Monoclinic As4P3Cl3 from first principles

The starting structure is that of As2Se3 (P2_1/c), with Se replaced by equal parts of P and Cl in one ordered arrangement.

PBE+D3(BJ): plane-wave DFT (VASP), gave the structure
HSE06@PBE: hybrid DFT (GPAW), at the PBE+D3(BJ) geometry

Computing times, on virtual CPUs of a shared server
Method | k-points | One run
PBE+D3(BJ) (VASP) | 6×2×2 | not given
HSE06@PBE (GPAW) | 3×1×1 | 40 s on 4 CPUs
One run is the wall time to compute the 20-atom cell from scratch, at fixed geometry with those k-points, plus any analysis of its bands, orbitals and charges, which differs between methods.

The HSE06@PBE k-mesh misses a band edge, which was reached by a step of 0.16 eV along the PBE+D3(BJ) bands. The formation energy's elemental references include orthorhombic P.

data_As4P3Cl3
_symmetry_space_group_name_H-M 'Pc'
_symmetry_Int_Tables_number 7
_cell_length_a 3.679
_cell_length_b 9.961
_cell_length_c 13.302
_cell_angle_alpha 90
_cell_angle_beta 102.47
_cell_angle_gamma 90
loop_
_atom_site_label
_atom_site_fract_x
_atom_site_fract_y
_atom_site_fract_z
P1 0.4845 0.1682 0.8565
P2 0.6821 0.2662 0.1426
P3 0.6617 0.1654 0.7083
Cl1 0.0427 0.1334 0.4367
Cl2 0.0586 0.5805 0.0761
Cl3 0.2598 0.4336 0.3246
As1 0.1847 0.0119 0.7369
As2 0.7399 0.4986 0.1981
As3 0.7944 0.0439 0.0017
As4 0.0916 0.2797 0.0184

At 0 K, PBE+D3(BJ) finds no imaginary vibration at the zone centre, though the machine-learned potential PET-OMAD-S+D3(BJ) finds it unstable, with imaginary vibration in a supercell of 80 atoms (down to 62i cm⁻¹).

Band gap (eV): PBE+D3(BJ) gives 0.73, HSE06@PBE gives 1.27
Formation energy (eV/atom): PBE+D3(BJ) gives −0.106
Volume per atom (Å³): PBE+D3(BJ) gives 23.80

In PBE+D3(BJ) the gap is nearly direct; the valence edge is mainly P p and As p. The machine-learned potential PET-OMAD-S+D3(BJ) disagrees on the volume per atom, giving 21.49 Å³.